Relaxed structures: BaHfS3

In BaHfS3, every Hf atom was replaced by V or Sn. Each began in the structure of BaHfS3, and the atoms and the lattice relaxed within its symmetry.

BaVS3 (P63/mmc), held on the lattice of BaHfS3, spin-polarized, relaxed in PBE:
{"group": "P6_3/mmc", "cell": {"a": 6.914, "c": 6.203}, "sites": [["Ba", "2d", "1/3", "2/3", 0.75], ["S", "6h", 0.1562, 0.3125, 0.25], ["V", "2a", 0, 0, 0]]}
